Relaxed structures: Y3CoAl3Si2

In Y3CoAl3Si2, every Co atom was replaced by Ru or Pt. Each began in the structure of Y3CoAl3Si2, and the atoms and the lattice relaxed within its symmetry.

Y3CoAl3Si2 (P-62m), relaxed in SG4 (VASP):
{"group": "P-62m", "cell": {"a": 6.801, "c": 4.117}, "sites": [["Al", "3g", 0, 0.7692, 0.5], ["Co", "1a", 0, 0, 0], ["Si", "2d", "1/3", "2/3", 0.5], ["Y", "3f", 0, 0.406, 0]]}

Y3CoAl3Si2 (P-62m), relaxed in WC (GPAW):
{"group": "P-62m", "cell": {"a": 6.811, "c": 4.119}, "sites": [["Al", "3g", 0, 0.7695, 0.5], ["Co", "1a", 0, 0, 0], ["Si", "2d", "1/3", "2/3", 0.5], ["Y", "3f", 0, 0.4053, 0]]}

Y3CoAl3Si2 (P-62m), relaxed in LDA (SIESTA):
{"group": "P-62m", "cell": {"a": 6.741, "c": 4.08}, "sites": [["Al", "3g", 0, 0.7696, 0.5], ["Co", "1a", 0, 0, 0], ["Si", "2d", "1/3", "2/3", 0.5], ["Y", "3f", 0, 0.4054, 0]]}

Y3RuAl3Si2 (P-62m), relaxed in PBEsol (our DFT code):
{"group": "P-62m", "cell": {"a": 6.843, "c": 4.204}, "sites": [["Al", "3g", 0, 0.769, 0.5], ["Ru", "1a", 0, 0, 0], ["Si", "2d", "1/3", "2/3", 0.5], ["Y", "3f", 0, 0.4195, 0]]}

Y3RuAl3Si2 (P-62m), relaxed in SG4 (VASP):
{"group": "P-62m", "cell": {"a": 6.839, "c": 4.205}, "sites": [["Al", "3g", 0, 0.7689, 0.5], ["Ru", "1a", 0, 0, 0], ["Si", "2d", "1/3", "2/3", 0.5], ["Y", "3f", 0, 0.4202, 0]]}

Y3PtAl3Si2 (P-62m), relaxed in SG4 (VASP):
{"group": "P-62m", "cell": {"a": 6.837, "c": 4.196}, "sites": [["Al", "3g", 0, 0.7631, 0.5], ["Pt", "1a", 0, 0, 0], ["Si", "2d", "1/3", "2/3", 0.5], ["Y", "3f", 0, 0.4193, 0]]}

Y3PtAl3Si2 (P-62m), relaxed in WC (GPAW):
{"group": "P-62m", "cell": {"a": 6.849, "c": 4.202}, "sites": [["Al", "3g", 0, 0.7626, 0.5], ["Pt", "1a", 0, 0, 0], ["Si", "2d", "1/3", "2/3", 0.5], ["Y", "3f", 0, 0.4188, 0]]}

Y3PtAl3Si2 (P-62m), relaxed in r2SCAN+rVV10 (our DFT code):
{"group": "P-62m", "cell": {"a": 6.871, "c": 4.227}, "sites": [["Al", "3g", 0, 0.7648, 0.5], ["Pt", "1a", 0, 0, 0], ["Si", "2d", "1/3", "2/3", 0.5], ["Y", "3f", 0, 0.419, 0]]}

Y3PtAl3Si2 (P-62m), relaxed in HSE06 (our DFT code):
{"group": "P-62m", "cell": {"a": 6.874, "c": 4.226}, "sites": [["Al", "3g", 0, 0.7643, 0.5], ["Pt", "1a", 0, 0, 0], ["Si", "2d", "1/3", "2/3", 0.5], ["Y", "3f", 0, 0.4189, 0]]}

Y3PtAl3Si2 (P-62m), relaxed in LDA (SIESTA):
{"group": "P-62m", "cell": {"a": 6.793, "c": 4.16}, "sites": [["Al", "3g", 0, 0.7623, 0.5], ["Pt", "1a", 0, 0, 0], ["Si", "2d", "1/3", "2/3", 0.5], ["Y", "3f", 0, 0.419, 0]]}
